Crystal record: ZrHfBrCl5 (Cm)

This crystal was derived from ZrTiCl6 (P-31m; itself made from ZrCl3 by substitution) by replacing Ti by Hf, then replacing 16.7% of the Cl by Br in an ordered pattern.

Method
rev-vdW-DF2: plane-wave DFT (VASP), gave the structure

Computing times, on virtual CPUs of a shared server
Method | k-points | One run
rev-vdW-DF2 (VASP) | 7×7×6 | 3.4 min on 4 CPUs
One run is the wall time to compute the 8-atom cell from scratch, at fixed geometry with those k-points, plus any analysis of its bands, orbitals and charges, which differs between methods.

The density of states is a broadened average over interpolated bands, and can be 20% or more from the value at the Fermi level itself. The orbitals' densities at the program's own Fermi level add up to more than the rev-vdW-DF2 density of states. Two such values in three are over 10% too low, and some by half. The formation energy's elemental references include the Br2 molecule. The k-mesh alone can make changes of about 3% in the density of states, so its trend here is hardly resolved. A review of the runs doubts the density of states, as the average over energy may be centred away from the program's own Fermi level.

Structure
Monoclinic, Cm (No. 8), with a = 6.479 Å, b = 10.922 Å, c = 6.004 Å, β = 90.2°
Br 2a (0.340, 0, 0.746)
Cl 4b (0.152, 0.1632, 0.257), 2a (0.682, 0, 0.254), 4b (0.339, 0.3389, 0.743)
Hf 2a (0.998, 0, 0.500)
Zr 2a (0.999, 0, 0.000)

Properties
Property | rev-vdW-DF2
Formation energy (eV/atom) | −1.850
Volume per atom (Å³) | 26.55
Density of states within 0.4 eV of E_F (states/eV per atom) | 0.30

It has no band gap in rev-vdW-DF2, and the states at the Fermi level are mainly Zr d.